Relaxed structures: Cs2SnI6

In Cs2SnI6, every Sn atom was replaced by Ge, Te or Pt. Each began in the structure of Cs2SnI6, and the atoms and the lattice relaxed within its symmetry.

Cs2SnI6 (Fm-3m), relaxed in PBE (SIESTA):
{"group": "Fm-3m", "cell": {"a": 11.724}, "sites": [["Cs", "8c", 0.25, 0.25, 0.25], ["I", "24e", 0, 0, 0.2496], ["Sn", "4a", 0, 0, 0]]}

Cs2GeI6 (Fm-3m), relaxed in PBEsol (VASP):
{"group": "Fm-3m", "cell": {"a": 11.334}, "sites": [["Cs", "8c", 0.25, 0.25, 0.25], ["Ge", "4a", 0, 0, 0], ["I", "24e", 0, 0, 0.2437]]}

Cs2GeI6 (Fm-3m), relaxed in PBE (SIESTA):
{"group": "Fm-3m", "cell": {"a": 11.494}, "sites": [["Cs", "8c", 0.25, 0.25, 0.25], ["Ge", "4a", 0, 0, 0], ["I", "24e", 0, 0, 0.2465]]}

Cs2TeI6 (Fm-3m), relaxed in PBE (SIESTA):
{"group": "Fm-3m", "cell": {"a": 11.769}, "sites": [["Cs", "8c", 0.25, 0.25, 0.25], ["I", "24e", 0, 0, 0.2538], ["Te", "4a", 0, 0, 0]]}

Cs2PtI6 (Fm-3m), relaxed in PBE (SIESTA):
{"group": "Fm-3m", "cell": {"a": 11.45}, "sites": [["Cs", "8c", 0.25, 0.25, 0.25], ["I", "24e", 0, 0, 0.2384], ["Pt", "4a", 0, 0, 0]]}

Cs2GeI6 (Fm-3m), held on the lattice of Cs2SnI6, relaxed in PBEsol (VASP):
{"group": "Fm-3m", "cell": {"a": 11.555}, "sites": [["Cs", "8c", 0.25, 0.25, 0.25], ["Ge", "4a", 0, 0, 0], ["I", "24e", 0, 0, 0.239]]}

Cs2GeI6 (Fm-3m), held on the lattice of Cs2SnI6, relaxed in PBE (SIESTA):
{"group": "Fm-3m", "cell": {"a": 11.723}, "sites": [["Cs", "8c", 0.25, 0.25, 0.25], ["Ge", "4a", 0, 0, 0], ["I", "24e", 0, 0, 0.2414]]}
